Relaxed structures: SmScP2

Superlattices of SmScP2 and SmScAs2 were built with (11-20) interfaces. Each has n planes of P and then n of As, and n was varied. Indices refer to the conventional cell of the ordered crystal (R-3m). Each stands free: its atoms and lattice relaxed, so the two kinds of layer share one in-plane lattice. The two pure crystals are given unstrained, in the same structure.

SmScAs2 (R-3m), spin-polarized, relaxed in r2SCAN (VASP):
{"group": "R-3m", "cell": {"a": 4.075, "c": 19.838}, "sites": [["As", "6c", 0, 0, 0.2424], ["Sc", "3b", 0, 0, 0.5], ["Sm", "3a", 0, 0, 0]]}
